Relaxed structures: SnS

The amount of Al in SnS was varied, by putting it in place of one Sn atom (4-fold site) in cells of 48, 24 and 12 atoms. In each cell the atoms and the lattice relaxed.

SnS (Amm2), relaxed in LDA (CP2K):
{"group": "Amm2", "cell": {"a": 3.869, "b": 9.294, "c": 8.041}, "sites": [["S", "2b", 0.5, 0, 0.2218], ["S", "4d", 0, 0.203, 0.544], ["Sn", "2a", 0, 0, 0.0028], ["Sn", "4e", 0.5, 0.2108, 0.7564]]}

Al substituting for Sn (4-fold site) in SnS (Amm2), 4.17% Al, relaxed in r2SCAN+rVV10 (our DFT code):
{"group": "Fmm2", "cell": {"a": 15.712, "b": 18.725, "c": 16.639}, "sites": [["Al", "4a", 0, 0, 0.9417], ["S", "8c", 0, 0.0994, 0.2285], ["S", "8c", 0, 0.1036, 0.7239], ["S", "8c", 0, 0.1153, 0.9863], ["S", "8c", 0, 0.1502, 0.4763], ["S", "8d", 0.1241, 0, 0.3922], ["S", "8d", 0.1291, 0, 0.8794], ["S", "16e", 0.1254, 0.2469, 0.1412], ["S", "16e", 0.2444, 0.1027, 0.7315], ["S", "16e", 0.2498, 0.1478, 0.9749], ["Sn", "4a", 0, 0, 0.4995], ["Sn", "8b", 0.25, 0.25, 0.2481], ["Sn", "8c", 0, 0.2487, 0.2481], ["Sn", "8d", 0.2483, 0, 0.4991], ["Sn", "16e", 0.1241, 0.1444, 0.3732], ["Sn", "16e", 0.1249, 0.1074, 0.624], ["Sn", "16e", 0.1267, 0.1007, 0.1292], ["Sn", "16e", 0.1282, 0.1442, 0.8743]]}

Al substituting for Sn (4-fold site) in SnS (Amm2), 4.17% Al, relaxed in rVV10 (our DFT code):
{"group": "Fmm2", "cell": {"a": 16.01, "b": 19.156, "c": 16.911}, "sites": [["Al", "4a", 0, 0, 0.9403], ["S", "8c", 0, 0.0993, 0.2304], ["S", "8c", 0, 0.1032, 0.7256], ["S", "8c", 0, 0.1124, 0.988], ["S", "8c", 0, 0.1502, 0.4779], ["S", "8d", 0.1249, 0, 0.3899], ["S", "8d", 0.1271, 0, 0.8767], ["S", "16e", 0.1251, 0.2469, 0.138], ["S", "16e", 0.2444, 0.1026, 0.7329], ["S", "16e", 0.2493, 0.1482, 0.9768], ["Sn", "4a", 0, 0, 0.4967], ["Sn", "8b", 0.25, 0.25, 0.2446], ["Sn", "8c", 0, 0.2489, 0.2448], ["Sn", "8d", 0.2499, 0, 0.9955], ["Sn", "16e", 0.1242, 0.1447, 0.3746], ["Sn", "16e", 0.1248, 0.1068, 0.6253], ["Sn", "16e", 0.1264, 0.1005, 0.1302], ["Sn", "16e", 0.1281, 0.1444, 0.8759]]}

Al substituting for Sn (4-fold site) in SnS (Amm2), 4.17% Al, relaxed in LDA (CP2K):
{"group": "Fmm2", "cell": {"a": 15.571, "b": 18.449, "c": 16.02}, "sites": [["Al", "4a", 0, 0, 0.9407], ["S", "8c", 0, 0.0987, 0.232], ["S", "8c", 0, 0.1022, 0.7287], ["S", "8c", 0, 0.1166, 0.9877], ["S", "8c", 0, 0.1507, 0.4799], ["S", "8d", 0.1248, 0, 0.3888], ["S", "8d", 0.1297, 0, 0.8768], ["S", "16e", 0.1245, 0.2474, 0.1375], ["S", "16e", 0.2457, 0.1016, 0.7332], ["S", "16e", 0.2496, 0.1493, 0.9798], ["Sn", "4a", 0, 0, 0.4982], ["Sn", "8b", 0.25, 0.25, 0.2459], ["Sn", "8c", 0, 0.2491, 0.2477], ["Sn", "8d", 0.2487, 0, 0.4987], ["Sn", "16e", 0.1242, 0.105, 0.6232], ["Sn", "16e", 0.1246, 0.1464, 0.3728], ["Sn", "16e", 0.1258, 0.0992, 0.127], ["Sn", "16e", 0.1293, 0.1464, 0.8732]]}

Al substituting for Sn (4-fold site) in SnS (Amm2), 8.33% Al, relaxed in r2SCAN+rVV10 (our DFT code):
{"group": "Imm2", "cell": {"a": 9.233, "b": 15.79, "c": 8.279}, "sites": [["Al", "2a", 0, 0, 0.872], ["S", "4c", 0.2, 0, 0.4649], ["S", "4c", 0.235, 0, 0.9656], ["S", "4d", 0, 0.1307, 0.7537], ["S", "4d", 0, 0.3764, 0.7797], ["S", "8e", 0.2017, 0.2513, 0.4636], ["Sn", "2b", 0, 0.5, 0.9947], ["Sn", "4d", 0, 0.2508, 0.9909], ["Sn", "8e", 0.1964, 0.1244, 0.2603], ["Sn", "8e", 0.2043, 0.3714, 0.2566]]}

Al substituting for Sn (4-fold site) in SnS (Amm2), 8.33% Al, relaxed in rVV10 (our DFT code):
{"group": "Imm2", "cell": {"a": 9.452, "b": 16.077, "c": 8.428}, "sites": [["Al", "2a", 0, 0, 0.8693], ["S", "4c", 0.2001, 0, 0.4659], ["S", "4c", 0.2285, 0, 0.9701], ["S", "4d", 0, 0.1288, 0.7486], ["S", "4d", 0, 0.376, 0.7743], ["S", "8e", 0.2015, 0.2514, 0.4666], ["Sn", "2b", 0, 0.5, 0.989], ["Sn", "4d", 0, 0.2499, 0.9847], ["Sn", "8e", 0.1972, 0.1243, 0.2612], ["Sn", "8e", 0.2047, 0.3715, 0.2605]]}

Al substituting for Sn (4-fold site) in SnS (Amm2), 8.33% Al, relaxed in LDA (CP2K):
{"group": "Imm2", "cell": {"a": 9.08, "b": 15.655, "c": 7.965}, "sites": [["Al", "2a", 0, 0, 0.8712], ["S", "4c", 0.1975, 0, 0.4712], ["S", "4c", 0.2357, 0, 0.9737], ["S", "4d", 0, 0.1306, 0.7464], ["S", "4d", 0, 0.3766, 0.7723], ["S", "8e", 0.199, 0.2521, 0.4704], ["Sn", "2b", 0, 0.5, 0.9924], ["Sn", "4d", 0, 0.2501, 0.9876], ["Sn", "8e", 0.1927, 0.1248, 0.2581], ["Sn", "8e", 0.2001, 0.3716, 0.2546]]}

Al substituting for Sn (4-fold site) in SnS (Amm2), 16.7% Al, relaxed in r2SCAN+rVV10 (our DFT code) (doubtful: the cells may differ in a second way, such as a distortion that only some of them made, so their differences needn't come from the stated change):
{"group": "Imm2", "cell": {"a": 7.355, "b": 9.108, "c": 9.001}, "sites": [["Al", "2a", 0, 0, 0.092], ["S", "4c", 0.2455, 0, 0.2443], ["S", "4d", 0, 0.1963, 0.5573], ["S", "4d", 0, 0.2106, 0.9606], ["Sn", "2b", 0, 0.5, 0.5386], ["Sn", "8e", 0.2448, 0.3145, 0.249]]}

Al substituting for Sn (4-fold site) in SnS (Amm2), 16.7% Al, relaxed in rVV10 (our DFT code) (doubtful: the cells may differ in a second way, such as a distortion that only some of them made, so their differences needn't come from the stated change):
{"group": "Imm2", "cell": {"a": 7.582, "b": 9.322, "c": 8.987}, "sites": [["Al", "2a", 0, 0, 0.0959], ["S", "4c", 0.2441, 0, 0.2465], ["S", "4d", 0, 0.1958, 0.5528], ["S", "4d", 0, 0.2093, 0.9659], ["Sn", "2b", 0, 0.5, 0.5361], ["Sn", "8e", 0.2466, 0.3116, 0.2471]]}

Al substituting for Sn (4-fold site) in SnS (Amm2), 16.7% Al, relaxed in LDA (CP2K) (doubtful: the cells may differ in a second way, such as a distortion that only some of them made, so their differences needn't come from the stated change):
{"group": "Imm2", "cell": {"a": 7.248, "b": 8.967, "c": 8.709}, "sites": [["Al", "2a", 0, 0, 0.0955], ["S", "4c", 0.2478, 0, 0.2513], ["S", "4d", 0, 0.1944, 0.5485], ["S", "4d", 0, 0.2145, 0.9644], ["Sn", "2b", 0, 0.5, 0.537], ["Sn", "8e", 0.242, 0.3157, 0.2475]]}
